Triclinic TlInV2O8 from first principles

The starting structure is that of LiGaMo2O8 (P-1), with Mo replaced by V, Li replaced by Tl, and Ga replaced by In.

VASP relaxed the atoms and the lattice in PBE+U, with PBE PAW potentials (O, V_pv, In_d, Tl_d), a 520 eV cutoff, Gaussian smearing of 0.05 eV, U = 3.25 eV on V d and 4×3×3 k-points along the computed cell's own vectors. r2SCAN was run once at that geometry, with no U, from the same starting spins. The spins are collinear and spin–orbit coupling is left out, so no moment has an orbital part. An atom's moment is the part within a sphere round it, so the atoms' moments needn't add up to the cell's.

Computing times, on virtual CPUs of a shared server
Method | k-points | Work | Runs | Total CPU time
PBE+U (VASP) | 4×3×3 | 1 cell of 24 atoms, relaxed | 5 | 3.3 h
r2SCAN (VASP) | 4×3×3 | 1 cell of 24 atoms, fixed geometry | 1 | 92 min
A total includes any relaxation, mostly from another method's geometry, and further runs for band edges, spin states, other properties or references, whose cells and meshes can differ.

The PBE+U formation energy is against the pure elements, each relaxed by the same method but with no U on V. It includes the fitted corrections of Wang et al. (2021) that the Materials Project uses: −0.687 eV for each O and −1.700 eV for each V. In a test on known compounds, such values lay typically 0.05 eV per atom from measured enthalpies, and over 0.18 in one case of ten. It doesn't show whether the crystal is stable against other compounds.

The crystal is triclinic (P-1). Its 24-atom cell in fractional coordinates:
a, b, c = 7.139, 7.156, 7.669 Å; α, β, γ = 93.87°, 109.57°, 101.19°
O 0.222 0.0198 0.0195
O 0.778 0.9802 0.9805
O 0.2149 0.5983 0.043
O 0.6957 0.1407 0.2795
O 0.5596 0.1778 0.6102
O 0.2589 0.2638 0.7627
O 0.7411 0.7362 0.2373
O 0.4633 0.41 0.3019
O 0.091 0.0518 0.3318
O 0.5367 0.59 0.6981
O 0.909 0.9482 0.6682
O 0.1214 0.5078 0.3688
O 0.8786 0.4922 0.6312
O 0.3043 0.8592 0.7205
O 0.4404 0.8222 0.3898
O 0.7851 0.4017 0.957
V 0.8331 0.9722 0.2124
V 0.1669 0.0278 0.7876
V 0.6895 0.4157 0.7283
V 0.3105 0.5843 0.2717
In 0.3868 0.0995 0.3076
In 0.6132 0.9005 0.6924
Tl 0.2171 0.5506 0.7338
Tl 0.7829 0.4494 0.2662

Spin moments in μB, in the same order of atoms:
PBE+U: 0.00 0.00 0.00 0.00 0.00 0.00 0.00 0.00 0.00 0.00 0.00 0.00 0.00 0.00 0.00 0.00 0.00 0.00 0.00 0.00 0.00 0.00 0.00 0.00
r2SCAN: 0.00 0.00 0.00 0.00 0.00 0.00 0.00 0.00 0.00 0.00 0.00 0.00 0.00 0.00 0.00 0.00 0.00 0.00 0.00 0.00 0.00 0.00 0.00 0.00

Net spin moment of the 24-atom cell: PBE+U gives 0.00 μB, r2SCAN gives 0.00 μB
Formation energy: PBE+U gives −1.996 eV/atom
Volume: PBE+U gives 14.93 Å³ per atom

In PBE+U the state given has no atom with a moment of 0.1 μB or more, and a gap at the computed k-points. Its spins started with sizes of 3 μB on V. The crystal was first relaxed from a start with parallel spins, and two other patterns of signs were then tried at that geometry. Both ended with much the same moments as the first. An order that wasn't tried may lie lower. The relaxation kept the symmetry of the atoms and their starting spins. Any distortions of under 0.02 Å were then averaged out.